Relaxed structures: Sc3As2

Films of Sc3As2 with (010) faces were cut to different thicknesses. Each has the bulk's composition, and bare surfaces. The in-plane lattice was held at the bulk's, and all atoms relaxed.

The (010) surface of Sc3As2 (Pnma), 3.9 Å film, relaxed in r2SCAN:
20
Lattice="14.7682 0 0 0 7.1409 0 0 0 14.9292" pbc="T T F"
Sc 4.136 1.555 6.22
Sc 3.248 5.126 6.22
Sc 1.125 2.868 6.469
Sc 6.259 6.439 6.469
As 10.476 0.626 6.718
Sc 9.214 3.16 6.729
As 11.676 4.197 6.718
Sc 12.938 6.731 6.729
As 6.746 1.923 6.796
As 0.638 5.493 6.796
As 14.13 1.648 8.134
As 8.022 5.218 8.134
Sc 1.83 0.41 8.2
As 3.092 2.944 8.211
Sc 5.554 3.981 8.2
As 4.292 6.515 8.211
Sc 8.509 0.702 8.46
Sc 13.643 4.272 8.46
Sc 11.52 2.015 8.71
Sc 10.632 5.586 8.71

The (010) surface of Sc3As2 (Pnma), 3.9 Å film, relaxed in PBEsol:
20
Lattice="14.6261 0 0 0 7.0131 0 0 0 14.9292" pbc="T T F"
Sc 4.106 1.431 6.23
Sc 3.207 4.938 6.23
Sc 1.053 2.763 6.45
Sc 6.26 6.269 6.45
As 6.672 1.891 6.724
Sc 9.111 3.135 6.737
As 0.641 5.398 6.724
Sc 12.829 6.641 6.737
As 10.351 0.63 6.773
As 11.588 4.137 6.773
Sc 1.798 0.372 8.192
As 13.985 1.616 8.205
As 3.038 2.876 8.156
Sc 5.515 3.878 8.192
As 7.954 5.122 8.205
As 4.275 6.383 8.156
Sc 8.366 0.744 8.48
Sc 13.573 4.25 8.48
Sc 11.419 2.075 8.699
Sc 10.52 5.582 8.699

The (010) surface of Sc3As2 (Pnma), 5.8 Å film, relaxed in r2SCAN:
30
Lattice="14.7682 0 0 0 7.1409 0 0 0 16.8584" pbc="T T F"
As 6.732 1.901 6.415
As 0.652 5.471 6.415
As 10.43 0.764 6.491
Sc 4.091 1.402 6.463
As 11.722 4.334 6.491
Sc 3.294 4.972 6.463
Sc 1.06 2.802 6.576
Sc 9.178 3.235 6.637
Sc 6.324 6.372 6.576
Sc 12.974 6.805 6.637
Sc 8.455 0.919 8.429
As 14.151 1.652 8.429
Sc 11.49 2.293 8.429
As 3.039 2.926 8.429
Sc 5.884 3.53 8.429
Sc 13.698 4.49 8.429
As 8.001 5.222 8.429
Sc 10.662 5.863 8.429
As 4.345 6.496 8.429
Sc 1.5 7.101 8.429
Sc 9.178 3.235 10.222
Sc 12.974 6.805 10.222
Sc 1.06 2.802 10.282
Sc 6.324 6.372 10.282
As 10.43 0.764 10.368
Sc 4.091 1.402 10.396
As 6.732 1.901 10.444
As 11.722 4.334 10.368
Sc 3.294 4.972 10.396
As 0.652 5.471 10.444

The (010) surface of Sc3As2 (Pnma), 5.8 Å film, relaxed in PBEsol:
30
Lattice="14.6261 0 0 0 7.0131 0 0 0 16.8584" pbc="T T F"
As 6.65 1.913 6.407
As 0.663 5.419 6.407
As 10.295 0.762 6.501
Sc 4.068 1.308 6.525
As 11.644 4.268 6.501
Sc 3.245 4.815 6.525
Sc 0.978 2.717 6.585
Sc 9.067 3.226 6.63
Sc 6.335 6.224 6.585
Sc 12.872 6.732 6.63
Sc 8.343 0.923 8.429
As 13.984 1.597 8.429
Sc 11.368 2.276 8.429
As 2.935 2.808 8.429
Sc 5.77 3.504 8.429
Sc 13.596 4.43 8.429
As 7.955 5.104 8.429
Sc 10.571 5.782 8.429
As 4.378 6.314 8.429
Sc 1.543 7.011 8.429
Sc 9.067 3.226 10.228
Sc 12.872 6.732 10.228
Sc 4.068 1.308 10.333
Sc 0.978 2.717 10.274
Sc 3.245 4.815 10.333
Sc 6.335 6.224 10.274
As 10.295 0.762 10.358
As 11.644 4.268 10.358
As 6.65 1.913 10.451
As 0.663 5.419 10.451

The (010) surface of Sc3As2 (Pnma), 7.7 Å film, relaxed in r2SCAN:
40
Lattice="14.7682 0 0 0 7.1409 0 0 0 18.7876" pbc="T T F"
Sc 4.104 1.35 6.342
Sc 3.28 4.92 6.342
As 6.702 1.97 6.438
As 0.683 5.54 6.438
Sc 1.077 2.882 6.527
Sc 6.307 6.452 6.527
As 10.44 0.862 6.598
As 11.712 4.433 6.598
Sc 9.17 3.321 6.716
Sc 12.982 6.891 6.716
As 14.157 1.761 8.262
As 3.059 2.771 8.327
As 7.996 5.331 8.262
As 4.325 6.342 8.327
Sc 8.423 0.992 8.462
Sc 11.489 2.375 8.506
Sc 5.896 3.544 8.536
Sc 13.73 4.563 8.462
Sc 10.664 5.946 8.506
Sc 1.488 7.114 8.536
Sc 13.28 0.026 10.252
Sc 4.105 1.195 10.281
Sc 1.038 2.578 10.325
Sc 8.872 3.597 10.252
Sc 3.279 4.766 10.281
Sc 6.346 6.149 10.325
As 10.443 0.799 10.46
As 6.772 1.81 10.526
As 11.709 4.37 10.46
As 0.612 5.38 10.526
Sc 1.786 0.25 12.071
Sc 5.598 3.82 12.071
As 3.056 2.708 12.19
As 4.328 6.279 12.19
Sc 8.461 0.689 12.26
As 14.086 1.601 12.349
Sc 13.691 4.259 12.26
As 8.067 5.171 12.349
Sc 11.488 2.221 12.446
Sc 10.664 5.791 12.446

The (010) surface of Sc3As2 (Pnma), 7.7 Å film, relaxed in PBEsol:
40
Lattice="14.6261 0 0 0 7.0131 0 0 0 18.7876" pbc="T T F"
Sc 4.071 1.271 6.4
As 6.642 1.941 6.428
Sc 3.242 4.778 6.4
As 0.671 5.447 6.428
Sc 1.02 2.776 6.547
Sc 6.293 6.283 6.547
As 10.319 0.828 6.611
As 11.62 4.334 6.611
Sc 9.085 3.257 6.703
Sc 12.855 6.764 6.703
As 14.004 1.681 8.303
As 2.991 2.697 8.34
As 7.935 5.188 8.303
As 4.322 6.203 8.34
Sc 8.317 0.961 8.476
Sc 11.382 2.33 8.52
Sc 5.796 3.493 8.492
Sc 13.622 4.468 8.476
Sc 10.557 5.836 8.52
Sc 1.517 7 8.492
Sc 13.109 0.013 10.296
Sc 4.069 1.177 10.268
Sc 1.004 2.545 10.312
Sc 8.83 3.52 10.296
Sc 3.244 4.683 10.268
Sc 6.309 6.052 10.312
As 10.304 0.81 10.448
As 11.635 4.316 10.448
As 6.691 1.825 10.485
As 0.622 5.332 10.485
Sc 1.771 0.249 12.084
Sc 5.542 3.756 12.084
Sc 8.333 0.73 12.241
As 3.006 2.679 12.176
Sc 13.606 4.237 12.241
As 4.307 6.185 12.176
As 13.956 1.566 12.36
Sc 11.384 2.235 12.388
As 7.984 5.072 12.36
Sc 10.555 5.742 12.388
